Relaxed structures: Be2Si2PAs3

The amount of Ge in Be2Si2PAs3 was varied, by putting it in place of one As atom (site 1 of 2) in cells of 64, 40 and 16 atoms. In each cell the atoms and the lattice relaxed.

Be2Si2PAs3 (C2), relaxed in r2SCAN (our DFT code):
{"group": "C2", "cell": {"a": 11.766, "b": 5.283, "c": 5.276, "beta": 116.5}, "sites": [["As", "2a", 0, 0.2426, 0], ["As", "4c", 0.2499, 0.2583, 0.7682], ["Be", "4c", 0.1219, 0.0006, 0.8638], ["P", "2b", 0, 0.7703, 0.5], ["Si", "4c", 0.1232, 0.5144, 0.379]]}

Be2Si2PAs3 (C2), relaxed in WC (Quantum ESPRESSO):
{"group": "C2", "cell": {"a": 11.759, "b": 5.276, "c": 5.268, "beta": 116.46}, "sites": [["As", "2a", 0, 0.2399, 0], ["As", "4c", 0.2499, 0.2584, 0.7714], ["Be", "4c", 0.1216, 0.0001, 0.8628], ["P", "2b", 0, 0.7726, 0.5], ["Si", "4c", 0.1231, 0.5149, 0.3793]]}

Ge substituting for As (site 1 of 2) in Be2Si2PAs3 (C2), 4.17% Ge, relaxed in r2SCAN (our DFT code):
{"group": "C2", "cell": {"a": 21.1, "b": 10.572, "c": 11.755, "beta": 116.41}, "sites": [["As", "2a", 0, 0.3776, 0], ["As", "2a", 0, 0.8791, 0], ["As", "2b", 0, 0.6289, 0.5], ["As", "4c", 0.0573, 0.1206, 0.2518], ["As", "4c", 0.0579, 0.6205, 0.2503], ["As", "4c", 0.0582, 0.3713, 0.751], ["As", "4c", 0.0585, 0.8704, 0.75], ["As", "4c", 0.1918, 0.3703, 0.2499], ["As", "4c", 0.1919, 0.8711, 0.2502], ["As", "4c", 0.1923, 0.6206, 0.7503], ["As", "4c", 0.1926, 0.1191, 0.7505], ["As", "4c", 0.2492, 0.1289, 0.4999], ["As", "4c", 0.2499, 0.3782, 0.9999], ["Be", "4c", 0.034, 0.7504, 0.3781], ["Be", "4c", 0.0341, 0.5002, 0.8788], ["Be", "4c", 0.0344, 0.9993, 0.8774], ["Be", "4c", 0.0345, 0.2537, 0.3782], ["Be", "4c", 0.2156, 0.4993, 0.1215], ["Be", "4c", 0.2159, 0.2494, 0.6228], ["Be", "4c", 0.2159, 0.9992, 0.1217], ["Be", "4c", 0.2164, 0.7489, 0.6219], ["Ge", "2b", 0, 0.133, 0.5], ["P", "4c", 0.1248, 0.6144, 0.0004], ["P", "4c", 0.1251, 0.1145, 0.9999], ["P", "4c", 0.1253, 0.3655, 0.5003], ["P", "4c", 0.1256, 0.8631, 0.5014], ["Si", "4c", 0.0934, 0.9948, 0.6208], ["Si", "4c", 0.0946, 0.2417, 0.1237], ["Si", "4c", 0.0947, 0.7431, 0.1234], ["Si", "4c", 0.0948, 0.4932, 0.6234], ["Si", "4c", 0.1547, 0.9919, 0.3778], ["Si", "4c", 0.1551, 0.7425, 0.877], ["Si", "4c", 0.1555, 0.242, 0.8762], ["Si", "4c", 0.1558, 0.4935, 0.3775]]}

Ge substituting for As (site 1 of 2) in Be2Si2PAs3 (C2), 4.17% Ge, relaxed in PBEsol (our DFT code):
{"group": "C2", "cell": {"a": 21.005, "b": 10.53, "c": 11.716, "beta": 116.38}, "sites": [["As", "2a", 0, 0.3789, 0], ["As", "2a", 0, 0.8805, 0], ["As", "2b", 0, 0.6303, 0.5], ["As", "4c", 0.0565, 0.1206, 0.2517], ["As", "4c", 0.0572, 0.6204, 0.2504], ["As", "4c", 0.0574, 0.3714, 0.7513], ["As", "4c", 0.0577, 0.8705, 0.7498], ["As", "4c", 0.1926, 0.3702, 0.2499], ["As", "4c", 0.1928, 0.8712, 0.2503], ["As", "4c", 0.1931, 0.6205, 0.7503], ["As", "4c", 0.1933, 0.1188, 0.7503], ["As", "4c", 0.2491, 0.1304, 0.4998], ["As", "4c", 0.2499, 0.3795, 0], ["Be", "4c", 0.0342, 0.7505, 0.3783], ["Be", "4c", 0.0343, 0.5003, 0.8792], ["Be", "4c", 0.0345, 0.9994, 0.8776], ["Be", "4c", 0.0347, 0.2539, 0.3779], ["Be", "4c", 0.2154, 0.4992, 0.1213], ["Be", "4c", 0.2157, 0.2496, 0.6226], ["Be", "4c", 0.2157, 0.9992, 0.1214], ["Be", "4c", 0.2163, 0.7488, 0.6217], ["Ge", "2b", 0, 0.1356, 0.5], ["P", "4c", 0.1248, 0.6131, 0.0006], ["P", "4c", 0.1251, 0.1132, 0.9998], ["P", "4c", 0.1254, 0.3642, 0.5003], ["P", "4c", 0.1256, 0.8618, 0.5016], ["Si", "4c", 0.0932, 0.9951, 0.6203], ["Si", "4c", 0.0947, 0.2413, 0.1237], ["Si", "4c", 0.0948, 0.743, 0.1235], ["Si", "4c", 0.0948, 0.4929, 0.6234], ["Si", "4c", 0.1546, 0.9918, 0.3779], ["Si", "4c", 0.155, 0.7423, 0.877], ["Si", "4c", 0.1555, 0.2418, 0.876], ["Si", "4c", 0.1559, 0.4934, 0.3776]]}

Ge substituting for As (site 1 of 2) in Be2Si2PAs3 (C2), 6.67% Ge, relaxed in r2SCAN (our DFT code):
40
Lattice="8.1977 2.649 -4.7293 5.8602 -7.9437 0.0003 -1.19 2.6465 -9.4639" pbc="T T T"
Si 7.562 2.74 -12.401
P 5.843 4.104 -11.834
Si 9.953 0.07 -11.238
Si 4.131 2.706 -11.245
As 8.148 -3.922 -10.57
As 8.11 1.387 -10.547
Be 12.279 -2.649 -10.1
Be 6.42 -0.061 -10.117
Be 0.57 2.65 -10.114
As 4.68 -4.006 -9.469
As 10.525 -1.362 -9.451
Ge 4.679 1.26 -9.463
Be 8.788 -2.664 -8.811
Be 2.917 -0.063 -8.812
As 12.917 -3.922 -8.353
As 7.067 -1.28 -8.356
As 1.239 1.369 -8.379
Si 5.228 -2.581 -7.669
Si 5.214 2.71 -7.68
P 9.368 -3.849 -7.076
P 3.495 -1.223 -7.095
Si 7.647 -5.218 -6.527
Si 7.632 0.09 -6.519
As 5.806 -3.929 -5.826
As 5.807 1.389 -5.812
Be 9.933 -2.637 -5.366
Be 4.087 0.006 -5.39
As 8.197 -1.346 -4.727
As 2.336 1.28 -4.74
Be 12.319 -5.284 -4.083
Be 6.443 -2.632 -4.092
Be 0.578 0.011 -4.08
As 10.586 -3.916 -3.63
As 4.723 -1.259 -3.65
Si 8.753 -5.227 -2.948
Si 2.9 -2.562 -2.943
P 7.032 -3.859 -2.38
P 1.168 -1.211 -2.367
Si 5.307 -5.218 -1.798
As 3.469 -3.928 -1.107

Ge substituting for As (site 1 of 2) in Be2Si2PAs3 (C2), 6.67% Ge, relaxed in PBEsol (our DFT code):
40
Lattice="8.169 2.6354 -4.7064 5.8427 -7.9112 0.001 -1.1884 2.635 -9.4214" pbc="T T T"
Si 7.53 2.731 -12.34
P 5.814 4.098 -11.777
Si 9.92 0.071 -11.185
Si 4.115 2.69 -11.186
As 8.114 -3.909 -10.507
As 8.075 1.379 -10.483
Be 12.234 -2.641 -10.054
Be 6.404 -0.058 -10.074
Be 0.563 2.637 -10.07
As 4.663 -4.005 -9.427
As 10.488 -1.376 -9.406
Ge 4.663 1.221 -9.421
Be 8.759 -2.659 -8.764
Be 2.901 -0.058 -8.767
As 1.236 1.362 -8.356
As 12.878 -3.91 -8.328
As 7.055 -1.278 -8.334
Si 5.19 2.693 -7.651
Si 5.212 -2.568 -7.634
P 3.485 -1.206 -7.064
P 9.339 -3.825 -7.041
Si 7.621 -5.197 -6.497
Si 7.605 0.089 -6.49
As 5.779 -3.913 -5.784
As 5.779 1.383 -5.772
Be 4.072 0.004 -5.37
Be 9.898 -2.628 -5.341
As 8.169 -1.355 -4.703
As 2.328 1.256 -4.719
Be 12.278 -5.262 -4.06
Be 6.423 -2.622 -4.071
Be 0.577 0.009 -4.059
As 10.558 -3.901 -3.626
As 4.715 -1.253 -3.646
Si 8.724 -5.206 -2.933
Si 2.89 -2.55 -2.929
P 7.012 -3.829 -2.37
P 1.165 -1.192 -2.356
Si 5.292 -5.192 -1.791
As 3.45 -3.912 -1.086

Ge substituting for As (site 1 of 2) in Be2Si2PAs3 (C2), 16.7% Ge, relaxed in r2SCAN (our DFT code):
16
Lattice="5.8608 -2.6493 0.0266 3.549 2.6568 4.7613 -2.3126 -5.2931 4.7197" pbc="T T T"
Be 4.111 -2.715 0.671
As 2.429 -1.272 1.107
Si 0.559 -2.564 1.793
P 4.704 -3.844 2.397
Si 2.981 -5.239 2.971
Si 2.986 0.094 2.958
As 1.128 -3.905 3.648
As 7.012 -1.257 3.679
Be 5.284 -2.639 4.11
Ge 3.545 -6.681 4.76
As 3.551 -1.341 4.753
Be 1.791 -2.622 5.391
As 5.943 -3.885 5.862
Si 4.116 -5.222 6.526
P 2.395 -3.837 7.114
Be 3.006 -2.687 8.829

Ge substituting for As (site 1 of 2) in Be2Si2PAs3 (C2), 16.7% Ge, relaxed in PBEsol (our DFT code):
16
Lattice="5.8377 -2.6374 0.0317 3.5396 2.6457 4.7466 -2.2992 -5.269 4.6985" pbc="T T T"
Be 4.091 -2.706 0.676
As 2.432 -1.267 1.092
Si 0.558 -2.549 1.788
P 4.686 -3.813 2.393
Si 2.977 0.097 2.948
Si 2.973 -5.215 2.964
As 1.122 -3.885 3.65
As 6.977 -1.248 3.682
Be 5.265 -2.628 4.095
Ge 3.537 -6.675 4.742
As 3.542 -1.347 4.739
Be 1.79 -2.611 5.374
As 5.931 -3.863 5.831
Si 4.102 -5.199 6.498
P 2.394 -3.803 7.087
Be 3.006 -2.675 8.796

Ge substituting for As (site 1 of 2) in Be2Si2PAs3 (C2), 16.7% Ge, relaxed in WC (Quantum ESPRESSO):
16
Lattice="5.8515 -2.6494 0.0314 3.5462 2.6547 4.7595 -2.3006 -5.2834 4.7072" pbc="T T T"
Be 4.102 -2.719 0.679
As 2.44 -1.27 1.092
Si 0.561 -2.556 1.792
P 4.699 -3.83 2.399
Si 2.981 -5.234 2.973
Si 2.984 0.099 2.953
As 1.126 -3.896 3.658
As 6.994 -1.254 3.691
Be 5.278 -2.64 4.104
As 3.552 -1.35 4.749
Ge 3.554 -6.694 4.75
Be 1.796 -2.619 5.388
As 5.947 -3.878 5.846
Si 4.109 -5.216 6.51
P 2.404 -3.817 7.101
Be 3.008 -2.682 8.813
